Relaxed structures: HfMoSi

In HfMoSi, every Mo atom was replaced by V, Ta or W. Each began in the structure of HfMoSi, and the atoms and the lattice relaxed within its symmetry.

HfMoSi (P-62m), relaxed in PBEsol (Quantum ESPRESSO):
{"group": "P-62m", "cell": {"a": 6.988, "c": 3.433}, "sites": [["Hf", "3f", 0, 0.6026, 0], ["Mo", "3g", 0, 0.2584, 0.5], ["Si", "1a", 0, 0, 0], ["Si", "2d", "1/3", "2/3", 0.5]]}

HfMoSi (P-62m), relaxed in optPBE-vdW (VASP):
{"group": "P-62m", "cell": {"a": 7.064, "c": 3.486}, "sites": [["Hf", "3f", 0, 0.6028, 0], ["Mo", "3g", 0, 0.2586, 0.5], ["Si", "1a", 0, 0, 0], ["Si", "2d", "1/3", "2/3", 0.5]]}

HfVSi (P-62m), spin-polarized, relaxed in PBEsol (Quantum ESPRESSO):
{"group": "P-62m", "cell": {"a": 6.734, "c": 3.579}, "sites": [["Hf", "3f", 0, 0.5932, 0], ["Si", "1a", 0, 0, 0], ["Si", "2d", "1/3", "2/3", 0.5], ["V", "3g", 0, 0.2477, 0.5]]}

HfVSi (P-62m), spin-polarized, relaxed in optPBE-vdW (VASP):
{"group": "P-62m", "cell": {"a": 6.808, "c": 3.631}, "sites": [["Hf", "3f", 0, 0.5939, 0], ["Si", "1a", 0, 0, 0], ["Si", "2d", "1/3", "2/3", 0.5], ["V", "3g", 0, 0.2477, 0.5]]}

HfTaSi (P-62m), relaxed in PBEsol (Quantum ESPRESSO):
{"group": "P-62m", "cell": {"a": 6.988, "c": 3.661}, "sites": [["Hf", "3f", 0, 0.5961, 0], ["Si", "1a", 0, 0, 0], ["Si", "2d", "1/3", "2/3", 0.5], ["Ta", "3g", 0, 0.2541, 0.5]]}

HfTaSi (P-62m), relaxed in optPBE-vdW (VASP):
{"group": "P-62m", "cell": {"a": 7.059, "c": 3.72}, "sites": [["Hf", "3f", 0, 0.5961, 0], ["Si", "1a", 0, 0, 0], ["Si", "2d", "1/3", "2/3", 0.5], ["Ta", "3g", 0, 0.2538, 0.5]]}

HfWSi (P-62m), relaxed in PBEsol (Quantum ESPRESSO):
{"group": "P-62m", "cell": {"a": 6.991, "c": 3.431}, "sites": [["Hf", "3f", 0, 0.6015, 0], ["Si", "1a", 0, 0, 0], ["Si", "2d", "1/3", "2/3", 0.5], ["W", "3g", 0, 0.258, 0.5]]}

HfWSi (P-62m), relaxed in optPBE-vdW (VASP):
{"group": "P-62m", "cell": {"a": 7.062, "c": 3.485}, "sites": [["Hf", "3f", 0, 0.6017, 0], ["Si", "1a", 0, 0, 0], ["Si", "2d", "1/3", "2/3", 0.5], ["W", "3g", 0, 0.2581, 0.5]]}

HfTaSi (P-62m), held on the lattice of HfMoSi, relaxed in r2SCAN (VASP):
{"group": "P-62m", "cell": {"a": 7.025, "c": 3.453}, "sites": [["Hf", "3f", 0, 0.6013, 0], ["Si", "1a", 0, 0, 0], ["Si", "2d", "1/3", "2/3", 0.5], ["Ta", "3g", 0, 0.2597, 0.5]]}

HfTaSi (P-62m), held on the lattice of HfMoSi, relaxed in PBEsol (Quantum ESPRESSO):
{"group": "P-62m", "cell": {"a": 6.988, "c": 3.433}, "sites": [["Hf", "3f", 0, 0.6013, 0], ["Si", "1a", 0, 0, 0], ["Si", "2d", "1/3", "2/3", 0.5], ["Ta", "3g", 0, 0.2604, 0.5]]}

HfTaSi (P-62m), held on the lattice of HfMoSi, relaxed in optPBE-vdW (VASP):
{"group": "P-62m", "cell": {"a": 7.064, "c": 3.486}, "sites": [["Hf", "3f", 0, 0.6009, 0], ["Si", "1a", 0, 0, 0], ["Si", "2d", "1/3", "2/3", 0.5], ["Ta", "3g", 0, 0.2601, 0.5]]}
